Relaxed structures: HfZrSi2

Biaxial strain was applied to HfZrSi2 in the (001) plane. Positive strain is tensile. Indices refer to the conventional cell of the ordered crystal (P21/m). The atoms and the rest of the lattice relaxed, so that the only stress is the imposed one.

HfZrSi2 (P21/m), -0.5% biaxial strain in the (001) plane, relaxed in PBE (GPAW):
{"group": "P2_1/m", "cell": {"a": 5.259, "b": 3.781, "c": 6.989, "beta": 90.14}, "sites": [["Hf", "2e", 0.1251, 0.25, 0.8243], ["Si", "2e", 0.1393, 0.75, 0.5432], ["Si", "2e", 0.36, 0.75, 0.0424], ["Zr", "2e", 0.3738, 0.25, 0.3228]]}

HfZrSi2 (P21/m), +0.5% biaxial strain in the (001) plane, relaxed in PBE (GPAW):
{"group": "P2_1/m", "cell": {"a": 5.312, "b": 3.819, "c": 6.933, "beta": 90.14}, "sites": [["Hf", "2e", 0.1255, 0.25, 0.8253], ["Si", "2e", 0.1387, 0.75, 0.5435], ["Si", "2e", 0.3604, 0.75, 0.0426], ["Zr", "2e", 0.3734, 0.25, 0.3239]]}

HfZrSi2 (P21/m), +1% biaxial strain in the (001) plane, relaxed in PBE (GPAW):
{"group": "P2_1/m", "cell": {"a": 5.339, "b": 3.838, "c": 6.905, "beta": 90.14}, "sites": [["Hf", "2e", 0.1257, 0.25, 0.8258], ["Si", "2e", 0.1385, 0.75, 0.5436], ["Si", "2e", 0.3605, 0.75, 0.0427], ["Zr", "2e", 0.3732, 0.25, 0.3244]]}

HfZrSi2 (P21/m), +1% biaxial strain in the (001) plane, other dimensions held, relaxed in PBE (GPAW):
{"group": "P2_1/m", "cell": {"a": 5.339, "b": 3.838, "c": 6.96, "beta": 90.14}, "sites": [["Hf", "2e", 0.1257, 0.25, 0.8253], ["Si", "2e", 0.1388, 0.75, 0.5436], ["Si", "2e", 0.3601, 0.75, 0.0426], ["Zr", "2e", 0.3732, 0.25, 0.3238]]}
